Relaxed structures: SrZn2

In SrZn2, every Zn atom was replaced by Al, Cu or In. Each began in the structure of SrZn2, and the atoms and the lattice relaxed within its symmetry.

SrZn2 (I41/amd), relaxed in r2SCAN (our DFT code):
{"group": "I4_1/amd", "origin": 2, "cell": {"a": 4.492, "c": 15.055}, "sites": [["Sr", "4b", 0, 0.25, 0.375], ["Zn", "8e", 0, 0.25, 0.79]]}

SrZn2 (I41/amd), relaxed in PBEsol (our DFT code):
{"group": "I4_1/amd", "origin": 2, "cell": {"a": 4.431, "c": 14.972}, "sites": [["Sr", "4a", 0, 0.25, 0.875], ["Zn", "8e", 0, 0.25, 0.2903]]}

SrZn2 (I41/amd), relaxed in BLYP (VASP):
{"group": "I4_1/amd", "origin": 2, "cell": {"a": 4.599, "c": 15.607}, "sites": [["Sr", "4a", 0, 0.25, 0.875], ["Zn", "8e", 0, 0.25, 0.2901]]}

SrZn2 (I41/amd), relaxed in MS1 (VASP):
{"group": "I4_1/amd", "origin": 2, "cell": {"a": 4.499, "c": 15.089}, "sites": [["Sr", "4b", 0, 0.25, 0.375], ["Zn", "8e", 0, 0.25, 0.7894]]}

SrZn2 (I41/amd), relaxed in r2SCAN+SOC (our DFT code):
{"group": "I4_1/amd", "origin": 2, "cell": {"a": 4.499, "c": 15.005}, "sites": [["Sr", "4a", 0, 0.25, 0.875], ["Zn", "8e", 0, 0.25, 0.2898]]}

SrZn2 (I41/amd), relaxed in HSE06 (our DFT code):
{"group": "I4_1/amd", "origin": 2, "cell": {"a": 4.526, "c": 15.529}, "sites": [["Sr", "4a", 0, 0.25, 0.875], ["Zn", "8e", 0, 0.25, 0.2908]]}

SrZn2 (I41/amd), relaxed in vdW-DF-C09 (SIESTA):
{"group": "I4_1/amd", "origin": 2, "cell": {"a": 4.382, "c": 15.026}, "sites": [["Sr", "4a", 0, 0.25, 0.875], ["Zn", "8e", 0, 0.25, 0.2908]]}

SrAl2 (I41/amd), relaxed in r2SCAN (our DFT code):
{"group": "I4_1/amd", "origin": 2, "cell": {"a": 4.562, "c": 15.902}, "sites": [["Al", "8e", 0, 0.25, 0.2913], ["Sr", "4a", 0, 0.25, 0.875]]}

SrAl2 (I41/amd), relaxed in PBEsol (our DFT code):
{"group": "I4_1/amd", "origin": 2, "cell": {"a": 4.494, "c": 15.855}, "sites": [["Al", "8e", 0, 0.25, 0.2918], ["Sr", "4a", 0, 0.25, 0.875]]}

SrAl2 (I41/amd), relaxed in BLYP (VASP):
{"group": "I4_1/amd", "origin": 2, "cell": {"a": 4.636, "c": 16.036}, "sites": [["Al", "8e", 0, 0.25, 0.2912], ["Sr", "4a", 0, 0.25, 0.875]]}

SrAl2 (I41/amd), relaxed in r2SCAN+SOC (our DFT code):
{"group": "I4_1/amd", "origin": 2, "cell": {"a": 4.561, "c": 15.906}, "sites": [["Al", "8e", 0, 0.25, 0.2913], ["Sr", "4a", 0, 0.25, 0.875]]}

SrAl2 (I41/amd), relaxed in HSE06 (our DFT code):
{"group": "I4_1/amd", "origin": 2, "cell": {"a": 4.548, "c": 15.927}, "sites": [["Al", "8e", 0, 0.25, 0.2913], ["Sr", "4a", 0, 0.25, 0.875]]}

SrAl2 (I41/amd), relaxed in vdW-DF-C09 (SIESTA):
{"group": "I4_1/amd", "origin": 2, "cell": {"a": 4.506, "c": 15.922}, "sites": [["Al", "8e", 0, 0.25, 0.2918], ["Sr", "4a", 0, 0.25, 0.875]]}

SrCu2 (I41/amd), relaxed in PBEsol (our DFT code):
{"group": "I4_1/amd", "origin": 2, "cell": {"a": 4.194, "c": 14.532}, "sites": [["Cu", "8e", 0, 0.25, 0.2921], ["Sr", "4a", 0, 0.25, 0.875]]}

SrCu2 (I41/amd), relaxed in BLYP (VASP):
{"group": "I4_1/amd", "origin": 2, "cell": {"a": 4.353, "c": 15.142}, "sites": [["Cu", "8e", 0, 0.25, 0.2922], ["Sr", "4a", 0, 0.25, 0.875]]}

SrCu2 (I41/amd), relaxed in MS1 (VASP):
{"group": "I4_1/amd", "origin": 2, "cell": {"a": 4.261, "c": 14.606}, "sites": [["Cu", "8e", 0, 0.25, 0.7919], ["Sr", "4b", 0, 0.25, 0.375]]}

SrCu2 (I41/amd), relaxed in r2SCAN+SOC (our DFT code):
{"group": "I4_1/amd", "origin": 2, "cell": {"a": 4.25, "c": 14.61}, "sites": [["Cu", "8e", 0, 0.25, 0.7919], ["Sr", "4b", 0, 0.25, 0.375]]}

SrCu2 (I41/amd), relaxed in HSE06 (our DFT code):
{"group": "I4_1/amd", "origin": 2, "cell": {"a": 4.297, "c": 15.033}, "sites": [["Cu", "8e", 0, 0.25, 0.2921], ["Sr", "4a", 0, 0.25, 0.875]]}

SrCu2 (I41/amd), relaxed in vdW-DF-C09 (SIESTA):
{"group": "I4_1/amd", "origin": 2, "cell": {"a": 4.185, "c": 14.611}, "sites": [["Cu", "8e", 0, 0.25, 0.7922], ["Sr", "4b", 0, 0.25, 0.375]]}

SrIn2 (I41/amd), unstable to distortion according to a learned potential, relaxed in r2SCAN (our DFT code):
{"group": "I4_1/amd", "origin": 2, "cell": {"a": 4.777, "c": 17.038}, "sites": [["In", "8e", 0, 0.25, 0.7921], ["Sr", "4b", 0, 0.25, 0.375]]}

SrIn2 (I41/amd), unstable to distortion according to a learned potential, relaxed in PBEsol (our DFT code):
{"group": "I4_1/amd", "origin": 2, "cell": {"a": 4.699, "c": 17.014}, "sites": [["In", "8e", 0, 0.25, 0.2928], ["Sr", "4a", 0, 0.25, 0.875]]}

SrIn2 (I41/amd), unstable to distortion according to a learned potential, relaxed in BLYP (VASP):
{"group": "I4_1/amd", "origin": 2, "cell": {"a": 4.909, "c": 17.595}, "sites": [["In", "8e", 0, 0.25, 0.2923], ["Sr", "4a", 0, 0.25, 0.875]]}

SrIn2 (I41/amd), unstable to distortion according to a learned potential, relaxed in r2SCAN+SOC (our DFT code):
{"group": "I4_1/amd", "origin": 2, "cell": {"a": 4.772, "c": 17.033}, "sites": [["In", "8e", 0, 0.25, 0.2922], ["Sr", "4a", 0, 0.25, 0.875]]}

SrIn2 (I41/amd), unstable to distortion according to a learned potential, relaxed in HSE06 (our DFT code):
{"group": "I4_1/amd", "origin": 2, "cell": {"a": 4.788, "c": 17.086}, "sites": [["In", "8e", 0, 0.25, 0.7921], ["Sr", "4b", 0, 0.25, 0.375]]}

SrIn2 (I41/amd), unstable to distortion according to a learned potential, relaxed in vdW-DF-C09 (SIESTA):
{"group": "I4_1/amd", "origin": 2, "cell": {"a": 4.702, "c": 17.122}, "sites": [["In", "8e", 0, 0.25, 0.293], ["Sr", "4a", 0, 0.25, 0.875]]}

SrAl2 (I41/amd), held on the lattice of SrZn2, relaxed in r2SCAN (our DFT code):
{"group": "I4_1/amd", "origin": 2, "cell": {"a": 4.492, "c": 15.055}, "sites": [["Al", "8e", 0, 0.25, 0.2904], ["Sr", "4a", 0, 0.25, 0.875]]}

SrAl2 (I41/amd), held on the lattice of SrZn2, relaxed in PBEsol (our DFT code):
{"group": "I4_1/amd", "origin": 2, "cell": {"a": 4.431, "c": 14.967}, "sites": [["Al", "8e", 0, 0.25, 0.2907], ["Sr", "4a", 0, 0.25, 0.875]]}

SrAl2 (I41/amd), held on the lattice of SrZn2, relaxed in BLYP (VASP):
{"group": "I4_1/amd", "origin": 2, "cell": {"a": 4.599, "c": 15.609}, "sites": [["Al", "8e", 0, 0.25, 0.7908], ["Sr", "4b", 0, 0.25, 0.375]]}

SrAl2 (I41/amd), held on the lattice of SrZn2, relaxed in r2SCAN+SOC (our DFT code):
{"group": "I4_1/amd", "origin": 2, "cell": {"a": 4.499, "c": 15.005}, "sites": [["Al", "8e", 0, 0.25, 0.2902], ["Sr", "4a", 0, 0.25, 0.875]]}

SrAl2 (I41/amd), held on the lattice of SrZn2, relaxed in HSE06 (our DFT code):
{"group": "I4_1/amd", "origin": 2, "cell": {"a": 4.526, "c": 15.529}, "sites": [["Al", "8e", 0, 0.25, 0.291], ["Sr", "4a", 0, 0.25, 0.875]]}

SrAl2 (I41/amd), held on the lattice of SrZn2, relaxed in vdW-DF-C09 (SIESTA):
{"group": "I4_1/amd", "origin": 2, "cell": {"a": 4.382, "c": 15.025}, "sites": [["Al", "8e", 0, 0.25, 0.7911], ["Sr", "4b", 0, 0.25, 0.375]]}
